Relaxed structures: Nb2W2S3Se5

The amount of Cl in Nb2W2S3Se5 was varied, by putting it in place of one Se atom (site 3 of 5) in cells of 36 and 12 atoms. In each cell the atoms and the lattice relaxed.

Cl substituting for Se (site 3 of 5) in Nb2W2S3Se5 (P3m1), 6.67% Cl, relaxed in PBE+D3(BJ) (GPAW):
{"group": "P31m", "cell": {"a": 5.696, "c": 24.915}, "sites": [["Cl", "1a", 0, 0, 0.9381], ["Nb", "1a", 0, 0, 0.6256], ["Nb", "2b", "1/3", "2/3", 0.6256], ["Nb", "3c", 0, 0.6649, 0.8724], ["S", "1a", 0, 0, 0.4393], ["S", "1a", 0, 0, 0.8109], ["S", "2b", "1/3", "2/3", 0.4393], ["S", "2b", "1/3", "2/3", 0.8107], ["S", "3c", 0, 0.6667, 0.0602], ["Se", "1a", 0, 0, 0.3106], ["Se", "2b", "1/3", "2/3", 0.3106], ["Se", "2b", "1/3", "2/3", 0.9427], ["Se", "3c", 0, 0.6666, 0.695], ["Se", "3c", 0, 0.6667, 0.1889], ["Se", "3c", 0, 0.6667, 0.5562], ["W", "1a", 0, 0, 0.1211], ["W", "2b", "1/3", "2/3", 0.121], ["W", "3c", 0, 0.6667, 0.3786]]}

Cl substituting for Se (site 3 of 5) in Nb2W2S3Se5 (P3m1), 20% Cl, relaxed in PBE+D3(BJ) (GPAW):
12
Lattice="1.6337 -2.8297 0 1.6337 2.8297 0 0 0 24.9606" pbc="T T T"
S 0 0 1.494
W 1.634 0.943 3.015
Se 0 0 4.716
Se 1.634 0.943 7.738
W 0 0 9.436
S 1.634 0.943 10.96
Se 0 0 13.879
Nb 1.634 0.943 15.62
Se 0 0 17.355
S 1.634 0.943 20.254
Nb 0 0 21.814
Cl 1.634 0.943 23.482
